Relaxed structures: TiPtS2Se2

In TiPtS2Se2, every Ti atom was replaced by Nb, Ta or W. Each began in the structure of TiPtS2Se2, and the atoms and the lattice relaxed within its symmetry.

TiPtS2Se2 (C2/m), unstable to distortion according to a learned potential, relaxed in rev-vdW-DF2 (CP2K):
{"group": "C2/m", "cell": {"a": 13.234, "b": 3.558, "c": 5.975, "beta": 116.06}, "sites": [["Pt", "2a", 0, 0, 0], ["S", "4i", 0.113, 0.5, 0.2685], ["Se", "4i", 0.1335, 0, 0.7901], ["Ti", "2d", 0, 0.5, 0.5]]}

NbPtS2Se2 (C2/m), unstable to distortion according to a learned potential, relaxed in rev-vdW-DF2 (CP2K):
{"group": "C2/m", "cell": {"a": 13.117, "b": 3.579, "c": 6.132, "beta": 115.49}, "sites": [["Nb", "2d", 0, 0.5, 0.5], ["Pt", "2a", 0, 0, 0], ["S", "4i", 0.113, 0.5, 0.265], ["Se", "4i", 0.1362, 0, 0.7959]]}

TaPtS2Se2 (C2/m), unstable to distortion according to a learned potential, relaxed in rev-vdW-DF2 (CP2K):
{"group": "C2/m", "cell": {"a": 13.171, "b": 3.588, "c": 6.123, "beta": 115.36}, "sites": [["Pt", "2a", 0, 0, 0], ["S", "4i", 0.1116, 0.5, 0.2679], ["Se", "4i", 0.1338, 0, 0.7915], ["Ta", "2d", 0, 0.5, 0.5]]}

WPtS2Se2 (C2/m), unstable to distortion according to a learned potential, relaxed in rev-vdW-DF2 (CP2K):
{"group": "C2/m", "cell": {"a": 12.554, "b": 3.507, "c": 6.351, "beta": 116.41}, "sites": [["Pt", "2a", 0, 0, 0], ["S", "4i", 0.1112, 0.5, 0.2764], ["Se", "4i", 0.1352, 0, 0.7901], ["W", "2d", 0, 0.5, 0.5]]}

NbPtS2Se2 (C2/m), held on the lattice of TiPtS2Se2, relaxed in rVV10 (our DFT code):
{"group": "C2/m", "cell": {"a": 13.089, "b": 3.607, "c": 6.083, "beta": 116.56}, "sites": [["Nb", "2d", 0, 0.5, 0.5], ["Pt", "2a", 0, 0, 0], ["S", "4i", 0.1163, 0.5, 0.2731], ["Se", "4i", 0.1387, 0, 0.8006]]}

NbPtS2Se2 (C2/m), held on the lattice of TiPtS2Se2, relaxed in rev-vdW-DF2 (CP2K):
{"group": "C2/m", "cell": {"a": 13.189, "b": 3.566, "c": 5.976, "beta": 116.25}, "sites": [["Nb", "2d", 0, 0.5, 0.5], ["Pt", "2a", 0, 0, 0], ["S", "4i", 0.1161, 0.5, 0.2714], ["Se", "4i", 0.1381, 0, 0.802]]}
